Computed properties of GaBiC (R-3m)

GaBiC was derived from FeBiO (R-3m) by replacing Fe by Ga, then replacing O by C.

Method
The geometry is from r2SCAN+rVV10 (VASP, 520 eV cutoff) under symmetry constraints.

Computing times, on virtual CPUs of a shared Intel Xeon server
Method | k-points | One run
r2SCAN+rVV10 (VASP) | 12×12×12 | 3 min on 6 CPUs
One run is the wall time to compute the 6-atom cell from scratch, at fixed geometry with those k-points, plus any analysis of its bands, orbitals and charges, which differs between methods.

A machine-learned potential finds that this structure, once disturbed, distorts and gains at least 209 meV per atom. The formation energy's elemental references include diamond-cubic C. The density of states is a broadened average over interpolated bands, and can be 20% or more from the value at the Fermi level itself.

Properties
Method | Formation energy (eV/atom) | Volume per atom (Å³) | Density of states at E_F (states/eV per atom)
r2SCAN+rVV10 | 0.726 | 17.92 | 0.48

It has no band gap in r2SCAN+rVV10, and the states at the Fermi level are mainly Bi p and C p.

Stability
In r2SCAN+rVV10 it is unstable against its elements.

Structure
The crystal is trigonal (R-3m). Its primitive cell in JSON:
{"lattice_angstrom": [[1.7185, 2.9765, 0.0], [-1.7185, 2.9765, 0.0], [0.0, -1.9843, 10.5104]], "species": ["C", "C", "Ga", "Ga", "Bi", "Bi"], "fractional": [[0.3744, 0.3744, 0.1233], [0.6256, 0.6256, 0.8767], [0.299, 0.299, 0.8971], [0.701, 0.701, 0.1029], [0.1216, 0.1216, 0.3647], [0.8784, 0.8784, 0.6353]]}